Crystal record: AuInBr4 (P3m1)

This crystal was derived from AgInBr4 (P3m1; itself made from CdBr2 by substitution) by replacing Ag by Au.

Structure relaxed by PBE+D3(BJ) in the program VASP. Relaxed separately: LDA (our DFT code).

Computing times, on virtual CPUs of a shared Intel Xeon (Granite Rapids) server
Method | k-points | One run
PBE+D3(BJ) (VASP) | 11×11×3 | not given
LDA (our DFT code) | 11×11×3 | 20 s on 1 CPU
r2SCAN+D4 (our DFT code) | 11×11×3 | 35 s on 1 CPU
HSEsol (our DFT code) | 6×6×2 | 3.6 min on 1 CPU
One run is the wall time to compute the 6-atom cell from scratch, at fixed geometry with those k-points, plus any analysis of its bands, orbitals and charges, which differs between methods.

A machine-learned potential finds that this structure, once disturbed, distorts and gains at least 84 meV per atom. The density of states is a broadened average over interpolated bands, and can be 20% or more from the value at the Fermi level itself. The formation energy's elemental references include the Br2 molecule.

Method | Formation energy (eV/atom) | Volume per atom (Å³) | Density of states at E_F (states/eV per atom)
PBE+D3(BJ) | −0.490 | 27.89 | 1.12
LDA | −0.573 | 25.95 | 0.92

It has no band gap in PBE+D3(BJ), and the states at the Fermi level are mainly Br p and Au d.

The crystal is trigonal (P3m1). Its primitive cell in extended XYZ format, in Å:
6
Lattice="4.0668 0 0 -2.0334 3.522 0 0 0 11.6827" pbc="T T T"
Br 0 2.348 8.746
Br 0 2.348 2.7
Br 2.033 1.174 0.005
Br 0 0 6.06
Au 0 0 10.231
In 2.033 1.174 4.386